Relaxed structures: SiGe3O8

The amount of Cl in SiGe3O8 was varied, by putting it in place of one O atom (site 2 of 4) in cells of 24 and 12 atoms. In each cell the atoms and the lattice relaxed.

Cl substituting for O (site 2 of 4) in SiGe3O8 (C2), 6.25% Cl, spin-polarized, relaxed in PBEsol (GPAW):
24
Lattice="-5.2001 5.1017 -0.1763 -5.0889 -4.9894 -0.1309 0.1607 5.0122 7.5358" pbc="T T T"
Ge -3.48 1.543 0.214
O -3.812 -1.691 0.351
O -3.42 3.265 0.733
O -9.196 0.794 1.151
O -3.564 0.562 1.739
Si -4.009 -1.011 1.845
Si -4.064 4.246 1.858
O -5.596 -1.143 2.235
O -5.624 3.865 2.201
O -8.319 3.345 2.826
O -3.197 4.233 3.252
Ge -6.698 3.385 3.499
Ge -1.618 3.603 3.699
O -6.34 1.733 4.015
O -1.893 1.868 3.989
O -6.676 4.355 4.98
Cl -4.303 6.454 5.081
Ge -6.427 6.091 5.188
O -1.083 4.23 5.27
Ge -5.907 0.952 5.549
O -4.18 1.196 5.9
O -6.891 6.523 6.836
O -1.598 6.399 7.18
Ge -3.412 1.632 7.438

Cl substituting for O (site 2 of 4) in SiGe3O8 (C2), 12.5% Cl, spin-polarized, relaxed in PBEsol (GPAW):
12
Lattice="5.3309 -0.031 0.5004 -0.0347 5.0327 0.0531 0.7148 0.0805 7.9726" pbc="T T T"
Ge 1.653 1.659 0.504
O 1.85 3.373 1.021
O 1.703 0.748 2.063
Si 1.406 4.18 2.377
O 5.13 3.901 3.15
O 2.269 3.73 3.698
Ge 3.891 3.455 4.312
O 3.961 1.713 4.644
Cl 1.293 1.144 5.662
O 4.067 4.22 5.905
Ge 4.493 0.894 6.123
O 3.992 1.437 7.71
